Tetragonal CaCu2P from first principles

CaCu2P was built from CaAu2P (Cm) by replacing Au by Cu.

We optimised the atoms and lattice with plane-wave PBEsol in our DFT code, keeping the symmetry. For comparison we relaxed it with the hybrid HSE06 (our DFT code).

Computing times, on virtual CPUs of a shared AMD EPYC server
Method | k-points | One run
PBEsol (our DFT code) | 9×9×9 | 24 s on 1 CPU
r2SCAN (our DFT code) | 9×9×9 | 52 s on 1 CPU
TM (VASP) | 9×9×9 | not given
HISS (our DFT code) | 7×7×7 | 85 s on 2 CPUs
HSE06 (our DFT code) | 7×7×7 | 78 s on 2 CPUs
One run is the wall time to compute the 4-atom cell from scratch, at fixed geometry with those k-points, plus any analysis of its bands, orbitals and charges, which differs between methods.

The formation energy's elemental references include orthorhombic P. The plasma energy is the unscreened one, from the bands' slopes on the Fermi surface, which was sampled on a fine grid of its own, and not on the k-mesh. It is not the plasmon's energy, which is shifted by transitions between bands. Among metals that have been measured, Drude fits to optical data mostly come within 10% of such values for simple and noble metals. They are up to about 40% lower for transition metals and their compounds, and lower still for strongly correlated ones. The mean over directions is a root mean square. The product ρλ of resistivity and mean free path follows from the Fermi surface alone, which was sampled on a fine grid of its own, and not on the k-mesh. It assumes one mean free path λ for all electrons, and gives neither ρ nor λ by itself. The smaller it is, the less resistivity a thin film's or wire's surfaces add. As a guide to real films it is rough: among metals that have been measured, fits to resistivity against thickness match it for some, and are larger for most, at times tenfold. The mean over directions is a harmonic one. HSE06 tends to make a metal's bands too wide and its moments too large, so a GGA is often nearer to measurement.

The crystal is tetragonal, I-4m2 (No. 119), with a = 4.049 Å, c = 8.629 Å. Its sites are P 2d (1/2, 0, 1/4); Ca 2a (0, 0, 0); Cu 4e (0, 0, 0.357).

Property | PBEsol | HSE06
Formation energy (eV/atom) | −0.442 | −0.472
Volume per atom (Å³) | 17.69 | 18.62
Drude plasma energy (mean over directions), in eV | 3.69 | n/a
Resistivity times mean free path, ρλ (mean over directions), in 10⁻¹⁶ Ω m² | 15.9 | n/a

It has no band gap in PBEsol. It has none in HISS or HSE06 either.

At 0 K, PBEsol finds no imaginary vibration in a supercell of 256 atoms, though the hybrid HISS in our DFT code finds almost no stiffness against one strain.